Relaxed structures: GeSb2S2Te2

Sheets with different numbers of (0001) layers were taken from layered GeSb2S2Te2, stacked as in the bulk. Indices refer to the conventional cell of the ordered crystal (R3m). Each sheet stands free in vacuum, and its atoms and in-plane lattice relaxed.

GeSb2S2Te2 (R3m), relaxed in rVV10:
{"group": "R3m", "cell": {"a": 4.146, "c": 39.398}, "sites": [["Ge", "3a", 0, 0, 0.5688], ["S", "3a", 0, 0, 0.286], ["S", "3a", 0, 0, 0.8735], ["Sb", "3a", 0, 0, 0.432], ["Sb", "3a", 0, 0, 0.9892], ["Te", "3a", 0, 0, 0.144], ["Te", "3a", 0, 0, 0.7065]]}

A sheet of GeSb2S2Te2 (R3m), 1 layer, relaxed in rVV10:
7
Lattice="4.1054 0 0 -2.0527 3.5554 0 0 0 23.6567" pbc="T T F"
Te 0 0 6.477
Sb 2.053 1.185 8.317
Te 0 2.37 10.477
Sb 0 0 12.603
S 2.053 1.185 13.98
Ge 0 2.37 16.163
S 0 0 17.2

A sheet of GeSb2S2Te2 (R3m), 2 layers, relaxed in rVV10:
14
Lattice="4.1278 0 0 -2.0639 3.5748 0 0 0 36.791" pbc="T T F"
Te 0 0 6.381
Sb 2.064 1.192 8.193
Te 0 2.383 10.376
Sb 0 0 12.464
S 2.064 1.192 13.85
Ge 0 2.383 15.954
S 0 0 17.034
Te 2.064 1.192 19.766
Sb 0 2.383 21.581
Te 0 0 23.791
Sb 2.064 1.192 25.863
S 0 2.383 27.249
Ge 0 0 29.424
S 2.064 1.192 30.448
